Relaxed structures: AlBN2

In AlBN2, every Al atom was replaced by Sc, In or Sb. Each began in the structure of AlBN2, and the atoms and the lattice relaxed within its symmetry.

InBN2 (P-62m), unstable to distortion according to a learned potential, relaxed in LDA (CP2K):
{"group": "P-62m", "cell": {"a": 5.227, "c": 6.05}, "sites": [["B", "1a", 0, 0, 0], ["B", "2d", "1/3", "2/3", 0.5], ["In", "1b", 0, 0, 0.5], ["In", "2c", "1/3", "2/3", 0], ["N", "3f", 0, 0.7345, 0], ["N", "3g", 0, 0.4152, 0.5]]}

SbBN2 (P-62m), unstable to distortion according to a learned potential, relaxed in r2SCAN+rVV10 (VASP):
{"group": "P-62m", "cell": {"a": 5.4, "c": 5.76}, "sites": [["B", "1a", 0, 0, 0], ["B", "2d", "1/3", "2/3", 0.5], ["N", "3f", 0, 0.7392, 0], ["N", "3g", 0, 0.4421, 0.5], ["Sb", "1b", 0, 0, 0.5], ["Sb", "2c", "1/3", "2/3", 0]]}

SbBN2 (P-62m), unstable to distortion according to a learned potential, relaxed in LDA (CP2K):
{"group": "P-62m", "cell": {"a": 5.404, "c": 5.601}, "sites": [["B", "1a", 0, 0, 0], ["B", "2d", "1/3", "2/3", 0.5], ["N", "3f", 0, 0.7407, 0], ["N", "3g", 0, 0.4449, 0.5], ["Sb", "1b", 0, 0, 0.5], ["Sb", "2c", "1/3", "2/3", 0]]}

ScBN2 (P-62m), held on the lattice of AlBN2, relaxed in LDA (CP2K):
{"group": "P-62m", "cell": {"a": 4.841, "c": 6.291}, "sites": [["B", "1a", 0, 0, 0], ["B", "2d", "1/3", "2/3", 0.5], ["N", "3f", 0, 0.7275, 0], ["N", "3g", 0, 0.4211, 0.5], ["Sc", "1b", 0, 0, 0.5], ["Sc", "2c", "1/3", "2/3", 0]]}
